Relaxed structures: KNaPb2Br6

In KNaPb2Br6, one Pb atom in 6 (site 1 of 2) was replaced by Al or Sb. All runs used one cell of 30 atoms, in which the atoms and the lattice relaxed.

KNaPb2Br6 (R3), relaxed in PBEsol (our DFT code):
{"group": "R3", "cell": {"a": 7.746, "c": 20.317}, "sites": [["Br", "9b", 0.0266, 0.3562, 0.7793], ["Br", "9b", 0.0656, 0.7041, 0.2773], ["K", "3a", 0, 0, 0.9987], ["Na", "3a", 0, 0, 0.5095], ["Pb", "3a", 0, 0, 0.2033], ["Pb", "3a", 0, 0, 0.7095]]}

KNaPb2Br6 (R3), relaxed in SOGGA (VASP):
{"group": "R3", "cell": {"a": 7.734, "c": 20.218}, "sites": [["Br", "9b", 0.0273, 0.357, 0.7793], ["Br", "9b", 0.0675, 0.7058, 0.2775], ["K", "3a", 0, 0, 0.9979], ["Na", "3a", 0, 0, 0.5097], ["Pb", "3a", 0, 0, 0.2032], ["Pb", "3a", 0, 0, 0.7097]]}

KNaPb2Br6 (R3), relaxed in r2SCAN+rVV10 (our DFT code):
{"group": "R3", "cell": {"a": 7.728, "c": 20.335}, "sites": [["Br", "9b", 0.005, 0.3155, 0.1118], ["Br", "9b", 0.0604, 0.6994, 0.2768], ["K", "3a", 0, 0, 0.0004], ["Na", "3a", 0, 0, 0.5111], ["Pb", "3a", 0, 0, 0.2031], ["Pb", "3a", 0, 0, 0.7102]]}

KNaPb2Br6 (R3), relaxed in r2SCANh (our DFT code):
{"group": "R3", "cell": {"a": 7.786, "c": 20.567}, "sites": [["Br", "9b", 0.0225, 0.3548, 0.7792], ["Br", "9b", 0.0628, 0.702, 0.2768], ["K", "3a", 0, 0, 0.0001], ["Na", "3a", 0, 0, 0.5104], ["Pb", "3a", 0, 0, 0.2029], ["Pb", "3a", 0, 0, 0.709]]}

KNaPb2Br6 (R3), relaxed in HSE06 (our DFT code):
{"group": "R3", "cell": {"a": 7.833, "c": 20.707}, "sites": [["Br", "9b", 0.0265, 0.3541, 0.7798], ["Br", "9b", 0.0652, 0.7044, 0.277], ["K", "3a", 0, 0, 0.9991], ["Na", "3a", 0, 0, 0.5098], ["Pb", "3a", 0, 0, 0.2029], ["Pb", "3a", 0, 0, 0.7085]]}

Al substituting for Pb (site 1 of 2) in KNaPb2Br6 (R3), 1 in 6, spin-polarized, relaxed in r2SCAN (our DFT code):
30
Lattice="3.8522 6.6722 0 3.8522 -6.6722 0 0 0 -20.4455" pbc="T T T"
Pb 3.852 2.224 -19.597
Br 2.681 -4.573 -18.258
Br 6.472 -2.064 -18.258
Br 2.403 -0.035 -18.258
Na 3.852 -2.224 -16.827
Pb 0 0 -16.323
Br 4.823 -4.278 -14.827
Br 1.588 -2.038 -14.827
Br 5.146 -0.357 -14.827
K 3.852 2.224 -13.444
Pb 3.852 -2.224 -12.735
Br 2.648 0.06 -11.212
Br 6.328 2.263 -11.212
Br 2.581 4.349 -11.212
Na 0 0 -9.821
Pb 3.852 2.224 -9.309
Br 5.551 0.368 -7.729
Br 1.395 1.681 -7.729
Br 4.61 4.623 -7.729
K 3.852 -2.224 -6.904
Al 0 0 -5.905
Br 2.922 -4.629 -4.586
Br 6.4 -1.828 -4.586
Br 2.235 -0.216 -4.586
Na 3.852 2.224 -3.391
Pb 3.852 -2.224 -2.774
Br 4.693 0.168 -1.29
Br 1.651 2.524 -1.29
Br 5.212 3.98 -1.29
K 0 0 -0.164

Al substituting for Pb (site 1 of 2) in KNaPb2Br6 (R3), 1 in 6, spin-polarized, relaxed in PBEsol (our DFT code):
30
Lattice="3.8315 6.6364 0 3.8315 -6.6364 0 0 0 -20.117" pbc="T T T"
Pb 3.832 2.212 -19.301
Br 2.682 -4.583 -17.966
Br 6.46 -2.022 -17.966
Br 2.353 -0.031 -17.966
Na 3.832 -2.212 -16.588
Pb 0 0 -16.092
Br 4.756 -4.247 -14.554
Br 1.607 -1.996 -14.554
Br 5.131 -0.394 -14.554
K 3.832 2.212 -13.288
Pb 3.832 -2.212 -12.54
Br 2.684 0.103 -11.005
Br 6.231 2.273 -11.005
Br 2.579 4.26 -11.005
Na 0 0 -9.739
Pb 3.832 2.212 -9.144
Br 5.58 0.367 -7.562
Br 1.359 1.62 -7.562
Br 4.555 4.649 -7.562
K 3.832 -2.212 -6.785
Al 0 0 -5.901
Br 2.951 -4.597 -4.499
Br 6.337 -1.782 -4.499
Br 2.207 -0.258 -4.499
Na 3.832 2.212 -3.343
Pb 3.832 -2.212 -2.775
Br 4.635 0.17 -1.244
Br 1.661 2.538 -1.244
Br 5.199 3.929 -1.244
K 0 0 -0.243

Al substituting for Pb (site 1 of 2) in KNaPb2Br6 (R3), 1 in 6, spin-polarized, relaxed in SOGGA (VASP):
30
Lattice="3.8246 6.6244 0 3.8246 -6.6244 0 0 0 -20.0193" pbc="T T T"
Pb 3.825 2.208 -19.201
Br 2.685 -4.579 -17.886
Br 6.447 -2.01 -17.886
Br 2.341 -0.036 -17.886
Na 3.825 -2.208 -16.509
Pb 0 0 -16.023
Br 4.732 -4.239 -14.479
Br 1.612 -1.979 -14.479
Br 5.129 -0.407 -14.479
K 3.825 2.208 -13.238
Pb 3.825 -2.208 -12.476
Br 2.682 0.108 -10.948
Br 6.215 2.268 -10.948
Br 2.577 4.248 -10.948
Na 0 0 -9.688
Pb 3.825 2.208 -9.101
Br 5.579 0.376 -7.515
Br 1.361 1.605 -7.515
Br 4.534 4.643 -7.515
K 3.825 -2.208 -6.76
Al 0 0 -5.875
Br 2.957 -4.595 -4.47
Br 6.325 -1.766 -4.47
Br 2.191 -0.264 -4.47
Na 3.825 2.208 -3.328
Pb 3.825 -2.208 -2.767
Br 4.606 0.17 -1.233
Br 1.669 2.55 -1.233
Br 5.199 3.904 -1.233
K 0 0 -0.276

Al substituting for Pb (site 1 of 2) in KNaPb2Br6 (R3), 1 in 6, spin-polarized, relaxed in r2SCAN+rVV10 (our DFT code):
30
Lattice="3.8235 6.6225 0 3.8235 -6.6225 0 0 0 -20.1526" pbc="T T T"
Pb 3.824 2.208 -19.286
Br 2.72 -4.52 -18.03
Br 6.378 -2.007 -18.03
Br 2.373 -0.096 -18.03
Na 3.824 -2.208 -16.597
Pb 0 0 -16.118
Br 4.822 -4.235 -14.627
Br 1.568 -2.058 -14.627
Br 5.08 -0.329 -14.627
K 3.824 2.208 -13.236
Pb 3.824 -2.208 -12.572
Br 2.595 0.066 -11.053
Br 6.292 2.214 -11.053
Br 2.583 4.342 -11.053
Na 0 0 -9.673
Pb 3.824 2.208 -9.191
Br 5.507 0.348 -7.6
Br 1.372 1.679 -7.6
Br 4.592 4.595 -7.6
K 3.824 -2.208 -6.767
Al 0 0 -5.833
Br 2.871 -4.594 -4.495
Br 6.366 -1.839 -4.495
Br 2.233 -0.19 -4.495
Na 3.824 2.208 -3.353
Pb 3.824 -2.208 -2.727
Br 4.656 0.177 -1.251
Br 1.649 2.502 -1.251
Br 5.165 3.944 -1.251
K 0 0 -0.216

Al substituting for Pb (site 1 of 2) in KNaPb2Br6 (R3), 1 in 6, spin-polarized, relaxed in r2SCANh (our DFT code):
30
Lattice="3.8466 6.6626 0 3.8466 -6.6626 0 0 0 -20.4632" pbc="T T T"
Pb 3.847 2.221 -19.613
Br 2.668 -4.567 -18.273
Br 6.468 -2.069 -18.273
Br 2.405 -0.027 -18.273
Na 3.847 -2.221 -16.842
Pb 0 0 -16.33
Br 4.815 -4.274 -14.845
Br 1.585 -2.033 -14.845
Br 5.14 -0.356 -14.845
K 3.847 2.221 -13.454
Pb 3.847 -2.221 -12.741
Br 2.642 0.054 -11.226
Br 6.325 2.261 -11.226
Br 2.573 4.347 -11.226
Na 0 0 -9.821
Pb 3.847 2.221 -9.316
Br 5.534 0.372 -7.741
Br 1.402 1.684 -7.741
Br 4.604 4.607 -7.741
K 3.847 -2.221 -6.919
Al 0 0 -5.893
Br 2.914 -4.626 -4.586
Br 6.395 -1.826 -4.586
Br 2.23 -0.211 -4.586
Na 3.847 2.221 -3.395
Pb 3.847 -2.221 -2.773
Br 4.687 0.163 -1.296
Br 1.645 2.522 -1.296
Br 5.208 3.977 -1.296
K 0 0 -0.158

Al substituting for Pb (site 1 of 2) in KNaPb2Br6 (R3), 1 in 6, spin-polarized, relaxed in HSE06 (our DFT code):
30
Lattice="3.8727 6.7077 0 3.8727 -6.7077 0 0 0 -20.5262" pbc="T T T"
Pb 3.873 2.236 -19.701
Br 2.405 0.008 -18.307
Br 6.536 2.079 -18.307
Br 2.677 4.621 -18.307
Na 3.873 -2.236 -16.908
Pb 0 0 -16.386
Br 4.809 -4.301 -14.864
Br 1.617 -2.014 -14.864
Br 5.193 -0.393 -14.864
K 3.873 2.236 -13.539
Pb 3.873 -2.236 -12.777
Br 2.704 0.072 -11.234
Br 6.331 2.306 -11.234
Br 2.583 4.33 -11.234
Na 0 0 -9.887
Pb 3.873 2.236 -9.323
Br 5.609 0.381 -7.747
Br 1.398 1.66 -7.747
Br 4.611 4.667 -7.747
K 3.873 -2.236 -6.962
Al 0 0 -5.963
Br 2.969 -4.643 -4.616
Br 6.409 -1.815 -4.616
Br 2.24 -0.249 -4.616
Na 3.873 2.236 -3.409
Pb 3.873 -2.236 -2.808
Br 4.699 0.166 -1.297
Br 1.667 2.555 -1.297
Br 5.252 3.987 -1.297
K 0 0 -0.19

Sb substituting for Pb (site 1 of 2) in KNaPb2Br6 (R3), 1 in 6, spin-polarized, relaxed in r2SCAN (our DFT code):
30
Lattice="3.8604 6.6864 0 3.8604 -6.6864 0 0 0 -20.9357" pbc="T T T"
Pb 3.86 2.229 -20.044
Br 2.672 -4.59 -18.594
Br 6.499 -2.077 -18.594
Br 2.41 -0.019 -18.594
Na 3.86 -2.229 -17.214
Pb 0 0 -16.733
Br 4.781 -4.283 -15.163
Br 1.621 -1.999 -15.163
Br 5.179 -0.405 -15.163
K 3.86 2.229 -13.939
Pb 3.86 -2.229 -13.127
Br 2.655 0.138 -11.63
Br 6.274 2.23 -11.63
Br 2.653 4.318 -11.63
Na 0 0 -10.298
Pb 3.86 2.229 -9.757
Br 5.509 0.241 -8.18
Br 1.315 1.795 -8.18
Br 4.758 4.65 -8.18
K 3.86 -2.229 -6.825
Sb 0 0 -6.231
Br 2.774 -4.464 -4.529
Br 6.339 -2.052 -4.529
Br 2.468 -0.17 -4.529
Na 3.86 2.229 -3.226
Pb 3.86 -2.229 -2.729
Br 4.737 0.164 -1.152
Br 1.634 2.502 -1.152
Br 5.21 4.02 -1.152
K 0 0 -0.009

Sb substituting for Pb (site 1 of 2) in KNaPb2Br6 (R3), 1 in 6, spin-polarized, relaxed in PBEsol (our DFT code):
30
Lattice="3.8357 6.6437 0 3.8357 -6.6437 0 0 0 -20.6933" pbc="T T T"
Pb 3.836 2.215 -19.811
Br 2.372 0.002 -18.383
Br 6.483 2.053 -18.383
Br 2.652 4.588 -18.383
Na 3.836 -2.215 -17.036
Pb 0 0 -16.534
Br 4.732 -4.252 -14.983
Br 1.624 -1.972 -14.983
Br 5.152 -0.42 -14.983
K 3.836 2.215 -13.802
Pb 3.836 -2.215 -12.971
Br 2.668 0.139 -11.485
Br 6.216 2.241 -11.485
Br 2.622 4.263 -11.485
Na 0 0 -10.19
Pb 3.836 2.215 -9.639
Br 5.495 0.293 -8.033
Br 1.342 1.739 -8.033
Br 4.67 4.612 -8.033
K 3.836 -2.215 -6.806
Sb 0 0 -6.148
Br 2.819 -4.447 -4.492
Br 6.277 -1.979 -4.492
Br 2.411 -0.218 -4.492
Na 3.836 2.215 -3.202
Pb 3.836 -2.215 -2.712
Br 4.68 0.164 -1.139
Br 1.637 2.509 -1.139
Br 5.19 3.971 -1.139
K 0 0 -0.039

Sb substituting for Pb (site 1 of 2) in KNaPb2Br6 (R3), 1 in 6, spin-polarized, relaxed in SOGGA (VASP):
30
Lattice="3.8285 6.6311 0 3.8285 -6.6311 0 0 0 -20.6056" pbc="T T T"
Pb 3.828 2.21 -19.722
Br 2.362 0.001 -18.307
Br 6.475 2.045 -18.307
Br 2.649 4.585 -18.307
Na 3.828 -2.21 -16.959
Pb 0 0 -16.47
Br 4.706 -4.244 -14.913
Br 1.629 -1.953 -14.913
Br 5.151 -0.434 -14.913
K 3.828 2.21 -13.76
Pb 3.828 -2.21 -12.91
Br 2.665 0.145 -11.436
Br 6.199 2.235 -11.436
Br 2.622 4.251 -11.436
Na 0 0 -10.145
Pb 3.828 2.21 -9.601
Br 5.493 0.303 -7.993
Br 1.345 1.722 -7.993
Br 4.648 4.606 -7.993
K 3.828 -2.21 -6.784
Sb 0 0 -6.121
Br 2.823 -4.444 -4.47
Br 6.265 -1.965 -4.47
Br 2.397 -0.223 -4.47
Na 3.828 2.21 -3.191
Pb 3.828 -2.21 -2.704
Br 4.652 0.162 -1.13
Br 1.643 2.521 -1.13
Br 5.19 3.948 -1.13
K 0 0 -0.063

Sb substituting for Pb (site 1 of 2) in KNaPb2Br6 (R3), 1 in 6, spin-polarized, relaxed in r2SCAN+rVV10 (our DFT code):
30
Lattice="3.8214 6.6188 0 3.8214 -6.6188 0 0 0 -20.7644" pbc="T T T"
Pb 3.821 2.206 -19.852
Br 2.677 -4.512 -18.462
Br 6.39 -2.044 -18.462
Br 2.396 -0.063 -18.462
Na 3.821 -2.206 -17.049
Pb 0 0 -16.601
Br 4.749 -4.241 -15.042
Br 1.595 -1.993 -15.042
Br 5.119 -0.385 -15.042
K 3.821 2.206 -13.817
Pb 3.821 -2.206 -13
Br 2.586 0.146 -11.556
Br 6.223 2.167 -11.556
Br 2.655 4.306 -11.556
Na 0 0 -10.196
Pb 3.821 2.206 -9.684
Br 5.429 0.205 -8.129
Br 1.284 1.814 -8.129
Br 4.751 4.6 -8.129
K 3.821 -2.206 -6.73
Sb 0 0 -6.182
Br 2.714 -4.435 -4.485
Br 6.305 -2.051 -4.485
Br 2.445 -0.133 -4.485
Na 3.821 2.206 -3.187
Pb 3.821 -2.206 -2.701
Br 4.698 0.16 -1.136
Br 1.611 2.47 -1.136
Br 5.155 3.989 -1.136
K 0 0 -0.007
